Crystal record: Hf3S2Te4 (P3m1)

The starting structure is a calculated one, made by putting other elements into a structure from the Materials Project or the Crystallography Open Database and relaxing it with the learned potential PET-OMat.

The geometry is from r2SCAN+D3(BJ) (VASP, 500 eV cutoff) under symmetry constraints. Values from rev-vdW-DF2 (VASP) follow a separate relaxation.

Computing times, on virtual CPUs of a shared Intel Xeon server
Method | k-points | One run
r2SCAN+D3(BJ) (VASP) | 10×10×2 | not given
r2SCAN+D3(BJ) (GPAW) | 10×10×2 | 10 min on 8 CPUs
rev-vdW-DF2 (VASP) | 10×10×2 | not given
MS-PBEl (VASP) | 10×10×2 | not given
r2SCAN+rVV10 (VASP) | 10×10×2 | not given
HSE06+D3(BJ) (VASP) | 10×10×2 | not given
One run is the wall time to compute the 9-atom cell from scratch, at fixed geometry with those k-points, plus any analysis of its bands, orbitals and charges, which differs between methods. HSE06+D3(BJ) (VASP) takes its exact exchange from every second k-point along each axis.

The formation energy's elemental references include the S8 molecule. The density of states is a broadened average over interpolated bands, and can be 20% or more from the value at the Fermi level itself.

The crystal is trigonal (P3m1). Its primitive cell in extended XYZ format, in Å:
9
Lattice="3.8428 0 0 -1.9214 3.328 0 0 0 19.529" pbc="T T T"
S 1.921 1.109 1.116
S 1.921 1.109 14.326
Te 0 2.219 4.302
Te 0 2.219 11.223
Te 0 2.219 17.541
Te 1.921 1.109 7.897
Hf 0 0 19.388
Hf 0 0 6.101
Hf 0 0 13.07

Property | Method and value
Formation energy (eV/atom) | r2SCAN+D3(BJ) gives −1.265, rev-vdW-DF2 gives −1.105
Volume per atom (Å³) | r2SCAN+D3(BJ) gives 27.75, rev-vdW-DF2 gives 27.19
Density of states at E_F (states/eV per atom) | r2SCAN+D3(BJ) gives 0.14, rev-vdW-DF2 gives 0.24

It has no band gap in r2SCAN+D3(BJ), and the states at the Fermi level are mainly Hf d. It has none in HSE06+D3(BJ) either.